Tetragonal FeCo5Au2N2 from first principles

FeCo5Au2N2 was derived from Co3AuN (Pm-3m) by replacing 16.7% of the Co by Fe in an ordered pattern.

Structure relaxed by PBEsol in the program VASP.

Computing times, on virtual CPUs of a shared Intel Xeon server
Method | k-points | One run
PBEsol (VASP) | 8×8×8 | not given
PBEsol+DMFT (w2dynamics) | 10×10×10 | 15 min on 8 CPUs
One run is the wall time to compute the 10-atom cell from scratch, at fixed geometry with those k-points, plus any analysis of its bands, orbitals and charges, which differs between methods. DMFT's k-points and times are for primitive cells, which can have fewer atoms, and one run covers its bands and all the iterations of its loop.

The anisotropy is the energy with the spins across an axis, as a mean over such directions, less that with them along it. Here that axis is the crystal's main axis of symmetry. It is the spin-orbit part alone, with no dipolar or shape energy, for a perfectly ordered crystal at 0 K, from the magnetic force theorem on a finer k-mesh than the one listed (in the first method, 16×16×16). In tests on 17 metals, PBEsol gave the measured sign for 16, but came within a factor of two for only 10. Bulk FeCo5Au2N2 was computed with parallel spins. At its relaxed geometry under PBEsol, the lower of two antiparallel starts ends about 95 meV per magnetic atom higher, and no other order was tried.

The crystal is tetragonal (I4/mmm). Its primitive cell in extended XYZ format, in Å:
10
Lattice="3.7942 0 3.778 0 3.778 3.778 -3.7942 0 3.778" pbc="T T T"
N -1.887 1.889 5.667
N 1.887 1.889 5.667
Fe 0 1.889 1.889
Co 0 1.889 5.667
Co 1.897 0 1.889
Co -1.897 0 1.889
Co -1.897 1.889 3.778
Co 1.897 1.889 3.778
Au 0 0 0
Au 0 0 3.778

Formation energy (eV/atom): PBEsol gives −0.083
Spin moment per atom (μB): PBEsol gives 0.93
Volume per atom (Å³): PBEsol gives 10.83
Magnetocrystalline anisotropy (positive for an easy axis), in meV/atom: PBEsol gives −0.054
Magnetocrystalline anisotropy per volume (positive for an easy axis), in MJ/m³: PBEsol gives −0.80

It has no band gap in PBEsol, and the states at the Fermi level are mainly Co d. Dynamical mean-field theory (PBEsol+DMFT in w2dynamics; U = 8.1 eV and J = 0.88 eV on Co d; U = 7.2 eV and J = 0.82 eV on Fe d; a static U of 6 eV on N p) describes the paramagnet at 600 K. Such results depend on U and J, and some true Mott insulators stay metals. The paramagnet is a metal whose carriers scatter off the localised d electrons of Fe, so no mass enhancement is given. It has unscreened d moments of up to 2.3 μB.

Its PBEsol energy of mixing from Co3AuN and Fe3AuN in the Pm-3m structure is −9 meV/atom.